Relaxed structures: AgNCO

In AgNCO, one O atom in 8 was replaced by Ge, Br or Sb. All runs used one cell of 32 atoms, in which the atoms and the lattice relaxed.

Ge substituting for O in AgNCO (P21/m), 1 in 8, spin-polarized, relaxed in r2SCAN+D3(BJ):
32
Lattice="-0.3951 6.0993 5.8072 -0.3951 -6.0993 5.8072 6.4548 0 5.3379" pbc="T T T"
N 0.145 -1.525 2.075
C 0.573 -1.525 3.182
N 2.543 1.451 3.682
O 0.994 -1.525 4.311
Ag 3.132 0.026 5.132
Ag 6.163 -0.049 5.736
Ag -0.372 -2.994 6.18
Ag -0.372 -0.056 6.18
N 3.577 -1.525 6.507
O 1.635 -4.639 7.155
O 1.635 1.589 7.155
N 0.363 -1.525 7.577
C 3.747 -1.525 7.695
O 5.101 1.537 7.808
C 1.901 -4.652 8.323
C 1.901 1.603 8.323
C 0.425 -1.525 8.754
O 3.984 4.574 8.789
O 3.935 -1.525 8.864
C 5.221 -4.516 8.989
C 5.221 1.466 8.989
N 2.147 1.599 9.489
N 5.301 -4.464 10.186
N 5.301 1.414 10.186
Ge 0.633 -1.525 10.669
Ag 2.781 -3.056 10.886
Ag 2.781 0.007 10.886
Ag 2.737 3.024 10.939
Ag 5.768 3.098 11.544
N 3.768 -1.525 12.21
C 3.654 -1.525 13.411
O 4.706 1.513 13.615

Ge substituting for O in AgNCO (P21/m), 1 in 8, spin-polarized, relaxed in rVV10:
32
Lattice="-0.3167 6.4454 5.661 -0.3167 -6.4454 5.661 6.6546 0 5.3043" pbc="T T T"
N -0.049 -1.611 1.686
C 0.649 -1.611 2.669
O 1.312 -1.611 3.679
N 2.875 1.503 3.938
Ag 3.184 -0.013 5.376
Ag 6.395 -0.02 5.425
Ag -0.245 -3.156 5.725
Ag -0.245 -0.067 5.725
N 3.457 -1.611 6.742
N 0.247 -1.611 7.104
O 1.58 -5.048 7.399
O 5.125 1.633 7.446
O 1.58 1.825 7.399
C 3.944 -1.611 7.849
C 4.146 4.834 7.751
C 0.518 -1.611 8.265
C 2.06 -5.004 8.5
C 2.06 1.782 8.5
C 5.502 1.561 8.584
O 4.3 4.834 8.941
O 4.397 -1.611 8.958
N 2.558 1.72 9.599
N 5.883 -4.741 9.732
N 5.883 1.519 9.732
Ge 0.901 -1.611 10.186
Ag 2.991 -3.235 10.885
Ag 2.991 0.012 10.885
Ag 2.867 3.236 11.037
Ag 6.079 3.243 11.086
N 3.716 -1.611 12.205
O 4.808 1.59 13.107
C 5.186 1.662 14.245

Sb substituting for O in AgNCO (P21/m), 1 in 8, spin-polarized, relaxed in r2SCAN+D3(BJ):
32
Lattice="0.0385 6.5611 5.55 0.0385 -6.5611 5.55 6.8316 0 5.6274" pbc="T T T"
C 1.044 -1.64 2.458
C 2.421 1.317 3.309
O 1.587 -1.64 3.515
N 2.85 1.323 4.429
Ag 3.411 3.119 5.553
Ag 3.611 -3.149 5.703
Ag 3.611 -0.131 5.703
N 0.461 -1.64 6.487
N 4.201 -1.64 7.029
N 0.503 4.921 6.959
C 0.902 -1.64 7.587
O 5.417 1.783 7.624
O 2.016 -5.201 7.758
O 2.016 1.921 7.758
C 4.387 4.921 7.787
C 4.72 -1.64 8.108
C 5.78 1.763 8.755
C 2.459 1.963 8.859
O 4.823 4.921 8.89
O 5.214 -1.64 9.186
Sb 1.768 -1.64 9.451
N 6.126 -5.028 9.904
N 6.126 1.748 9.904
N 2.889 1.957 9.979
Ag 6.672 -3.307 10.983
Ag 6.672 0.027 10.983
Ag 3.449 0.161 11.103
Ag 6.857 3.334 11.171
Ag 6.857 6.507 11.171
N 4.005 -1.64 12.207
O 5.455 1.498 13.174
C 5.818 1.518 14.305
